Relaxed structures: ZnIn2S4

One point defect at a time was put into a sheet of ZnIn2S4: Zn vacancy; In-on-Zn antisite; In vacancy (4-fold site). The perfect cell has 28 atoms. Its lattice was held, and the atoms relaxed.

A sheet of ZnIn2S4, relaxed in LDA (VASP):
28
Lattice="7.6567 0 0 -3.8283 6.6309 0 0 0 22.3951" pbc="T T F"
S 1.914 1.105 6.481
S 5.743 1.105 6.481
S 0 4.421 6.481
S 3.828 4.421 6.481
In 0 0 7.62
In 3.828 0 7.62
In -1.914 3.315 7.62
In 1.914 3.315 7.62
S 0 0 10.007
S 3.828 0 10.007
S -1.914 3.315 10.007
S 1.914 3.315 10.007
In 1.914 1.105 11.575
In 5.743 1.105 11.575
In 0 4.421 11.575
In 3.828 4.421 11.575
S 0 2.21 12.79
S 3.828 2.21 12.79
S -1.914 5.526 12.79
S 1.914 5.526 12.79
Zn 0 2.21 15.441
Zn 3.828 2.21 15.441
Zn -1.914 5.526 15.441
Zn 1.914 5.526 15.441
S 1.914 1.105 15.787
S 5.743 1.105 15.787
S 0 4.421 15.787
S 3.828 4.421 15.787

A neutral Zn vacancy in a sheet of ZnIn2S4, 28-atom cell, spin-polarized, relaxed in LDA (VASP):
27
Lattice="7.6567 0 0 -3.8283 6.6309 0 0 0 22.3951" pbc="T T F"
S 1.922 1.1 6.493
S 5.734 1.1 6.493
S 0 4.43 6.493
S 3.828 4.421 6.485
In 0 0.002 7.619
In -1.913 3.315 7.619
In 1.913 3.315 7.619
In 3.828 0 7.658
S 0 0.003 10.008
S 3.828 0 10.041
S -1.911 3.314 10.008
S 1.911 3.314 10.008
In 1.886 1.122 11.598
In 5.771 1.122 11.598
In 0 4.388 11.598
In 3.828 4.421 11.553
S 3.828 2.215 12.781
S -1.918 5.523 12.781
S 1.918 5.523 12.781
S 0 2.21 12.862
Zn 3.828 2.188 15.338
Zn -1.894 5.537 15.338
Zn 1.894 5.537 15.338
S 3.828 4.421 15.707
S 1.958 1.08 15.819
S 5.699 1.08 15.819
S 0 4.471 15.819

A neutral In-on-Zn antisite in a sheet of ZnIn2S4, 28-atom cell, relaxed in LDA (VASP):
28
Lattice="7.6567 0 0 -3.8283 6.6309 0 0 0 22.3951" pbc="T T F"
S 1.907 1.109 6.477
S 5.75 1.109 6.477
S 0 4.412 6.477
S 3.828 4.421 6.496
In 0 0.002 7.612
In 3.828 0 7.569
In -1.912 3.314 7.612
In 1.912 3.314 7.612
S 3.828 0 9.992
S 1.923 3.321 10.034
S 5.733 3.321 10.034
S 3.828 6.62 10.034
In 1.928 1.097 11.512
In 5.728 1.097 11.512
In 0 4.437 11.512
In 3.828 4.421 11.592
S 0 2.21 12.776
S 3.828 2.191 12.814
S -1.897 5.535 12.814
S 1.897 5.535 12.814
Zn 3.828 2.245 15.287
Zn -1.944 5.508 15.287
Zn 1.944 5.508 15.287
In 0 2.21 15.418
S 3.828 4.421 15.835
S 2.023 1.042 15.974
S 5.633 1.042 15.974
S 0 4.547 15.974

A neutral In vacancy (4-fold site) in a sheet of ZnIn2S4, 28-atom cell, relaxed in LDA (VASP):
27
Lattice="7.6567 0 0 -3.8283 6.6309 0 0 0 22.3951" pbc="T T F"
S 0 4.421 6.608
S 1.666 0.962 7.02
S 5.991 0.962 7.02
S 3.828 4.707 7.02
In 3.828 0.068 7.577
In 1.973 3.281 7.577
In 5.684 3.281 7.577
S 0 0 9.978
S -1.871 3.34 10.084
S 1.871 3.34 10.084
S 0 6.582 10.084
In 1.89 1.091 11.394
In 5.766 1.091 11.394
In 3.828 4.448 11.394
In 0 4.421 11.589
S 3.828 2.21 12.736
S 0 2.171 12.821
S -1.948 5.545 12.821
S 1.948 5.545 12.821
Zn 3.828 2.21 15.087
Zn 0 2.188 15.184
Zn -1.934 5.537 15.184
Zn 1.934 5.537 15.184
S 0 4.421 15.696
S 1.926 1.112 15.771
S 5.73 1.112 15.771
S 3.828 4.406 15.771
